Relaxed structures: LuFe2

The amount of Ti in LuFe2 was varied, by putting it in place of one Lu atom in cells of 36 and 12 atoms. In each cell the atoms and the lattice relaxed.

LuFe2 (P63/mmc), spin-polarized, relaxed in r2SCAN (doubtful):
{"group": "P6_3/mmc", "cell": {"a": 5.117, "c": 8.339}, "sites": [["Fe", "2a", 0, 0, 0], ["Fe", "6h", 0.164, 0.3281, 0.75], ["Lu", "4f", "1/3", "2/3", 0.063]]}

Ti substituting for Lu in LuFe2 (P63/mmc), 8.33% Ti, spin-polarized, relaxed in PBEsol (doubtful):
{"group": "P31m", "cell": {"a": 8.539, "c": 8.059}, "sites": [["Fe", "3c", 0, 0.1648, 0.7554], ["Fe", "3c", 0, 0.3283, 0.0005], ["Fe", "3c", 0, 0.3322, 0.5], ["Fe", "3c", 0, 0.4987, 0.2488], ["Fe", "6d", 0.1636, 0.8358, 0.247], ["Fe", "6d", 0.1663, 0.499, 0.7507], ["Lu", "1a", 0, 0, 0.4353], ["Lu", "2b", "1/3", "2/3", 0.0621], ["Lu", "2b", "1/3", "2/3", 0.4361], ["Lu", "3c", 0, 0.667, 0.5626], ["Lu", "3c", 0, 0.6694, 0.9392], ["Ti", "1a", 0, 0, 0.0625]]}

Ti substituting for Lu in LuFe2 (P63/mmc), 8.33% Ti, spin-polarized, relaxed in r2SCAN (doubtful):
{"group": "P31m", "cell": {"a": 8.819, "c": 8.299}, "sites": [["Fe", "3c", 0, 0.1665, 0.754], ["Fe", "3c", 0, 0.3305, 0.0002], ["Fe", "3c", 0, 0.3322, 0.5], ["Fe", "3c", 0, 0.4968, 0.2492], ["Fe", "6d", 0.1639, 0.3293, 0.2475], ["Fe", "6d", 0.1641, 0.4971, 0.7509], ["Lu", "1a", 0, 0, 0.4336], ["Lu", "2b", "1/3", "2/3", 0.063], ["Lu", "2b", "1/3", "2/3", 0.4363], ["Lu", "3c", 0, 0.6672, 0.563], ["Lu", "3c", 0, 0.6705, 0.9386], ["Ti", "1a", 0, 0, 0.062]]}

Ti substituting for Lu in LuFe2 (P63/mmc), 25% Ti, spin-polarized, relaxed in PBEsol (doubtful):
12
Lattice="4.8908 0 0 -2.4454 4.2355 0 0 0 7.9989" pbc="T T T"
Fe 0 0 0.008
Ti 0 2.824 0.493
Fe 1.223 0.706 1.948
Fe 3.667 0.706 1.948
Fe 2.445 2.823 1.948
Lu 0 2.824 3.455
Fe 0 0 4.003
Lu 2.445 1.412 4.504
Fe 0 1.423 6.052
Fe -1.213 3.524 6.052
Fe 1.213 3.524 6.052
Lu 2.445 1.412 7.532

Ti substituting for Lu in LuFe2 (P63/mmc), 25% Ti, spin-polarized, relaxed in r2SCAN (doubtful):
12
Lattice="5.0427 0 0 -2.5213 4.3671 0 0 0 8.2323" pbc="T T T"
Fe 0 0 0.004
Ti 0 2.911 0.499
Fe 1.26 0.727 2.022
Fe 3.783 0.727 2.022
Fe 2.521 2.913 2.022
Lu 0 2.911 3.551
Fe 0 0 4.122
Lu 2.521 1.456 4.633
Fe 0 1.452 6.218
Fe -1.264 3.641 6.218
Fe 1.264 3.641 6.218
Lu 2.521 1.456 7.748
